Relaxed structures: ZnSO4

Films of ZnSO4 with (100) faces were cut to different thicknesses. Each has the bulk's composition, and bare surfaces. The in-plane lattice was held at the bulk's, and all atoms relaxed.

The (100) surface of ZnSO4 (I-4), 5.0 Å film, relaxed in PBE (GPAW):
12
Lattice="5.0184 0 0 0 7.5749 0 0 0 17.5307" pbc="T T F"
O 1.679 2.944 6.61
O 3.346 4.759 6.805
S 2.378 3.82 7.512
Zn 4.728 5.292 8.013
O 1.457 4.695 8.36
O 3.267 3.109 8.547
O 4.261 6.896 8.983
O 1.052 0.908 9.17
Zn 2.799 1.505 9.518
S 0.131 0.032 10.019
O 4.182 0.972 10.725
O 0.83 6.732 10.921

The (100) surface of ZnSO4 (I-4), 10.0 Å film, relaxed in PBE (GPAW):
24
Lattice="5.0184 0 0 0 7.5749 0 0 0 22.5516" pbc="T T F"
O 1.638 2.974 6.607
O 3.399 4.69 6.776
S 2.399 3.798 7.506
Zn 4.787 5.247 7.942
O 1.521 4.733 8.355
O 3.247 3.049 8.533
O 4.277 6.787 9.013
O 1.038 0.832 9.321
S 0.01 0.02 10.035
Zn 2.542 1.923 9.967
O 4.034 0.89 10.742
O 0.69 6.721 11.038
O 1.82 2.933 11.513
O 3.493 4.677 11.81
S 2.5 3.807 12.517
Zn 4.985 5.71 12.585
O 1.471 4.62 13.231
O 3.25 2.999 13.538
O 4.28 6.836 14.018
O 0.988 0.945 14.196
Zn 2.741 1.459 14.61
S 0.11 0.011 15.045
O 4.129 0.902 15.775
O 0.872 6.762 15.945
